Relaxed structures: AgCuAl6

In AgCuAl6, one Cu atom in 4 was replaced by Fe, Zn or Pt. All runs used one cell of 32 atoms, in which the atoms and the lattice relaxed.

Fe substituting for Cu in AgCuAl6 (P4/mmm), 1 in 4, relaxed in LDA (VASP):
{"group": "I4/mmm", "cell": {"a": 11.111, "c": 7.805}, "sites": [["Ag", "8h", 0.2478, 0.2478, 0.5], ["Al", "8i", 0, 0.2461, 0], ["Al", "8j", 0, 0.245, 0.5], ["Al", "16k", 0.1219, 0.3781, 0.25], ["Al", "16m", 0.1191, 0.1191, 0.2434], ["Cu", "2b", 0, 0, 0.5], ["Cu", "4c", 0, 0.5, 0], ["Fe", "2a", 0, 0, 0]]}

Zn substituting for Cu in AgCuAl6 (P4/mmm), 1 in 4, relaxed in LDA (VASP):
{"group": "I4/mmm", "cell": {"a": 11.162, "c": 7.883}, "sites": [["Ag", "8h", 0.2484, 0.2484, 0.5], ["Al", "8i", 0, 0.2529, 0], ["Al", "8j", 0, 0.2524, 0.5], ["Al", "16k", 0.1209, 0.3791, 0.25], ["Al", "16m", 0.1225, 0.1225, 0.2451], ["Cu", "2a", 0, 0, 0], ["Cu", "4c", 0, 0.5, 0], ["Zn", "2b", 0, 0, 0.5]]}

Pt substituting for Cu in AgCuAl6 (P4/mmm), 1 in 4, relaxed in LDA (VASP):
{"group": "I4/mmm", "cell": {"a": 11.141, "c": 7.868}, "sites": [["Ag", "8h", 0.2498, 0.2498, 0], ["Al", "8i", 0, 0.2511, 0], ["Al", "8j", 0, 0.2483, 0.5], ["Al", "16k", 0.1218, 0.3782, 0.25], ["Al", "16m", 0.1217, 0.1217, 0.2505], ["Cu", "2b", 0, 0, 0.5], ["Cu", "4c", 0, 0.5, 0], ["Pt", "2a", 0, 0, 0]]}
